Relaxed structures: VRu2Fe

The amount of Ta in VRu2Fe was varied, by putting it in place of one V atom in cells of 32 and 16 atoms. In each cell the atoms and the lattice relaxed.

Ta substituting for V in VRu2Fe (Fm-3m), 12.5% Ta, spin-polarized, relaxed in PBEsol (VASP):
{"group": "Fm-3m", "cell": {"a": 11.87}, "sites": [["Fe", "8c", 0.25, 0.25, 0.25], ["Fe", "24e", 0, 0, 0.2491], ["Ru", "32f", 0.1249, 0.1249, 0.1249], ["Ru", "32f", 0.1272, 0.1272, 0.3728], ["Ta", "4b", 0, 0, 0.5], ["V", "4a", 0, 0, 0], ["V", "24d", 0, 0.25, 0.25]]}

Ta substituting for V in VRu2Fe (Fm-3m), 25% Ta, spin-polarized, relaxed in PBEsol (VASP):
{"group": "Pm-3m", "cell": {"a": 5.96}, "sites": [["Fe", "1a", 0, 0, 0], ["Fe", "3c", 0, 0.5, 0.5], ["Ru", "8g", 0.2459, 0.2459, 0.2459], ["Ta", "1b", 0.5, 0.5, 0.5], ["V", "3d", 0, 0, 0.5]]}
